Relaxed structures: MgMoF6

Biaxial strain was applied to MgMoF6 in the (0001) plane. Positive strain is tensile. Indices refer to the conventional cell of the ordered crystal (P-31c). The atoms and the rest of the lattice relaxed, so that the only stress is the imposed one.

MgMoF6 (P-31c), spin-polarized, relaxed in PBEsol:
{"group": "P-31c", "cell": {"a": 5.053, "c": 9.416}, "sites": [["F", "12i", 0.0408, 0.3305, 0.1229], ["Mg", "2c", "1/3", "2/3", 0.25], ["Mo", "2b", 0, 0, 0]]}

MgMoF6 (P-31c), -1.6% biaxial strain in the (0001) plane, spin-polarized, relaxed in HSE06:
{"group": "P-31c", "cell": {"a": 4.987, "c": 9.58}, "sites": [["F", "12i", 0.0394, 0.3291, 0.1236], ["Mg", "2c", "1/3", "2/3", 0.25], ["Mo", "2b", 0, 0, 0]]}

MgMoF6 (P-31c), -1.6% biaxial strain in the (0001) plane, spin-polarized, relaxed in PBEsol:
{"group": "P-31c", "cell": {"a": 4.972, "c": 9.495}, "sites": [["F", "12i", 0.0331, 0.33, 0.1234], ["Mg", "2c", "1/3", "2/3", 0.25], ["Mo", "2b", 0, 0, 0]]}

MgMoF6 (P-31c), -1.6% biaxial strain in the (0001) plane, spin-polarized, relaxed in r2SCAN:
{"group": "P-31c", "cell": {"a": 4.893, "c": 9.552}, "sites": [["F", "12i", 0.0252, 0.33, 0.1247], ["Mg", "2c", "1/3", "2/3", 0.25], ["Mo", "2b", 0, 0, 0]]}

MgMoF6 (P-31c), -0.8% biaxial strain in the (0001) plane, spin-polarized, relaxed in HSE06:
{"group": "P-31c", "cell": {"a": 5.028, "c": 9.548}, "sites": [["F", "12i", 0.0434, 0.3291, 0.1234], ["Mg", "2c", "1/3", "2/3", 0.25], ["Mo", "2b", 0, 0, 0]]}

MgMoF6 (P-31c), -0.8% biaxial strain in the (0001) plane, spin-polarized, relaxed in PBEsol:
{"group": "P-31c", "cell": {"a": 5.013, "c": 9.455}, "sites": [["F", "12i", 0.0369, 0.3302, 0.1232], ["Mg", "2c", "1/3", "2/3", 0.25], ["Mo", "2b", 0, 0, 0]]}

MgMoF6 (P-31c), -0.8% biaxial strain in the (0001) plane, spin-polarized, relaxed in r2SCAN:
{"group": "P-31c", "cell": {"a": 4.933, "c": 9.51}, "sites": [["F", "12i", 0.0285, 0.33, 0.1246], ["Mg", "2c", "1/3", "2/3", 0.25], ["Mo", "2b", 0, 0, 0]]}

MgMoF6 (P-31c), +0.8% biaxial strain in the (0001) plane, spin-polarized, relaxed in HSE06:
{"group": "P-31c", "cell": {"a": 5.109, "c": 9.491}, "sites": [["F", "12i", 0.0516, 0.3293, 0.1229], ["Mg", "2c", "1/3", "2/3", 0.25], ["Mo", "2b", 0, 0, 0]]}

MgMoF6 (P-31c), +0.8% biaxial strain in the (0001) plane, spin-polarized, relaxed in PBEsol:
{"group": "P-31c", "cell": {"a": 5.093, "c": 9.378}, "sites": [["F", "12i", 0.0448, 0.3308, 0.1225], ["Mg", "2c", "1/3", "2/3", 0.25], ["Mo", "2b", 0, 0, 0]]}

MgMoF6 (P-31c), +0.8% biaxial strain in the (0001) plane, spin-polarized, relaxed in r2SCAN:
{"group": "P-31c", "cell": {"a": 5.012, "c": 9.434}, "sites": [["F", "12i", 0.0354, 0.33, 0.1243], ["Mg", "2c", "1/3", "2/3", 0.25], ["Mo", "2b", 0, 0, 0]]}

MgMoF6 (P-31c), +1.6% biaxial strain in the (0001) plane, spin-polarized, relaxed in HSE06:
{"group": "P-31c", "cell": {"a": 5.149, "c": 9.467}, "sites": [["F", "12i", 0.056, 0.3294, 0.1226], ["Mg", "2c", "1/3", "2/3", 0.25], ["Mo", "2b", 0, 0, 0]]}

MgMoF6 (P-31c), +1.6% biaxial strain in the (0001) plane, spin-polarized, relaxed in PBEsol:
{"group": "P-31c", "cell": {"a": 5.134, "c": 9.343}, "sites": [["F", "12i", 0.0491, 0.3311, 0.1222], ["Mg", "2c", "1/3", "2/3", 0.25], ["Mo", "2b", 0, 0, 0]]}

MgMoF6 (P-31c), +1.6% biaxial strain in the (0001) plane, spin-polarized, relaxed in r2SCAN:
{"group": "P-31c", "cell": {"a": 5.052, "c": 9.4}, "sites": [["F", "12i", 0.0391, 0.3301, 0.1241], ["Mg", "2c", "1/3", "2/3", 0.25], ["Mo", "2b", 0, 0, 0]]}

MgMoF6 (P-31c), +1.6% biaxial strain in the (0001) plane, other dimensions held, spin-polarized, relaxed in HSE06:
{"group": "P-31c", "cell": {"a": 5.149, "c": 9.518}, "sites": [["F", "12i", 0.0576, 0.3296, 0.1224], ["Mg", "2c", "1/3", "2/3", 0.25], ["Mo", "2b", 0, 0, 0]]}

MgMoF6 (P-31c), +1.6% biaxial strain in the (0001) plane, other dimensions held, spin-polarized, relaxed in PBEsol:
{"group": "P-31c", "cell": {"a": 5.134, "c": 9.416}, "sites": [["F", "12i", 0.0511, 0.331, 0.1221], ["Mg", "2c", "1/3", "2/3", 0.25], ["Mo", "2b", 0, 0, 0]]}

MgMoF6 (P-31c), +1.6% biaxial strain in the (0001) plane, other dimensions held, spin-polarized, relaxed in r2SCAN:
{"group": "P-31c", "cell": {"a": 5.052, "c": 9.471}, "sites": [["F", "12i", 0.041, 0.3301, 0.1239], ["Mg", "2c", "1/3", "2/3", 0.25], ["Mo", "2b", 0, 0, 0]]}
